Crystal record: Sn2SbIn (Fm-3m)

This crystal was modelled from Pd2AuIn (Fm-3m) by replacing Pd by Sn, then replacing Au by Sb.

PBE: plane-wave DFT (VASP), gave the structure
PET-OMAD-S: machine-learned potential, relaxed for itself

Computing times, on virtual CPUs of a shared server
Method | k-points | One run
PBE (VASP) | 8×8×8 | not given
rSCAN (GPAW) | 8×8×8 | 3.3 min on 2 CPUs
PET-OMAD-S | n/a | under 1 s on 1 CPU
One run is the wall time to compute the 4-atom cell from scratch, at fixed geometry with those k-points, plus any analysis of its bands, orbitals and charges, which differs between methods.

A machine-learned potential finds that this structure, once disturbed, distorts and gains at least 53 meV per atom. The density of states is a broadened average over interpolated bands, and can be 20% or more from the value at the Fermi level itself. The Fermi velocity is from interpolated bands, which at times puts it 10 to 20% too low.

{"space_group": "Fm-3m (No. 225)", "abc_angstrom": [7.66, 7.66, 7.66], "angles": [90, 90, 90], "sites": [["Sn", "8c", 0.25, 0.25, 0.25], ["In", "4a", 0, 0, 0], ["Sb", "4b", 0, 0, 0.5]]}

Formation energy (eV/atom): PBE gives 0.103, PET-OMAD-S gives 0.034
Volume per atom (Å³): PBE gives 28.09, PET-OMAD-S gives 26.01
Density of states at E_F (states/eV per atom): PBE gives 0.68
Highest phonon at Γ (cm⁻¹): PBE gives 78, PET-OMAD-S gives 90
Mean Fermi velocity (10⁵ m/s): PBE gives 8.8

It has no band gap in PBE, and the states at the Fermi level are mainly Sn p and Sb p. With 11×11×11 k-points in place of 8×8×8, PBE gives a density of states at E_F of 0.60 states/eV per atom and a mean Fermi velocity of 10.6 × 10⁵ m/s.

At 0 K, PBE finds no imaginary vibration at the zone centre, though PET-OMAD-S finds almost no stiffness against one strain. In PBE it is unstable against its elements.